Crystal record: RbTlSiSe3 (P1)

This crystal was derived from Tl2SiSe3 (P-1) by replacing 50% of the Tl by Rb in an ordered pattern.

How was it computed?
Structure relaxed by r2SCAN in our DFT code. Also run on that structure: the hybrid HSE06 (VASP). Relaxed separately: PBEsol (our DFT code).

Computing times, on virtual CPUs of a shared Intel Xeon server
Method | k-points | One run
r2SCAN (our DFT code) | 4×4×3 | 4.6 min on 2 CPUs
PBEsol (our DFT code) | 4×4×3 | 2.7 min on 2 CPUs
r2SCAN+rVV10 (our DFT code) | 4×4×3 | 2.5 min on 2 CPUs
HSE06 (VASP) | 2×3×2 | not given
DD-r2SCANH (our DFT code) | 2×3×2 | 4.2 min on 2 CPUs
One run is the wall time to compute the 12-atom cell from scratch, at fixed geometry with those k-points, plus any analysis of its bands, orbitals and charges, which differs between methods. One run of DD-r2SCANH (our DFT code) leaves out the run for its permittivity.

Spin-orbit coupling is left out of the properties listed below, though the crystal holds Tl.

Where are the atoms?
The crystal is triclinic (P1). Its primitive cell in POSCAR format:
RbTlSiSe3
1.0
-7.2699 0.0013 0.0987
2.8807 -6.5121 -0.0115
0.0002 3.6433 8.1228
Si Se Rb Tl
2 6 2 2
Direct
0.4554 0.0588 0.1789
0.5505 0.9288 0.8219
0.1279 0.9497 0.2065
0.8641 0.0086 0.7563
0.3 0.7357 0.606
0.6867 0.2466 0.4063
0.5031 0.747 0.9979
0.539 0.2545 0.0074
0.0651 0.3994 0.1718
0.3013 0.2433 0.6264
0.9378 0.6421 0.8265
0.669 0.7855 0.3943

What does the calculation predict?
Property | r2SCAN | HSE06 | PBEsol
Band gap (eV) | 2.20 | 2.61 | 1.73
Formation energy (eV/atom) | −0.865 | n/a | −0.702
Volume per atom (Å³) | 32.10 | n/a | 30.50
Mean static permittivity | 11.3 | n/a | 12.4
Bulk modulus (GPa) | n/a | n/a | 13
Harmonic-mean electron mass (m_e) | 0.677 | n/a | 0.619

In r2SCAN the gap is indirect; the valence edge is mainly Se p.

What is known of its stability?
At 0 K, r2SCAN finds no imaginary vibration at the zone centre. Its r2SCAN energy of mixing from Tl2SiSe3 and Rb2SiSe3 in the P-1 structure is −3 meV/atom.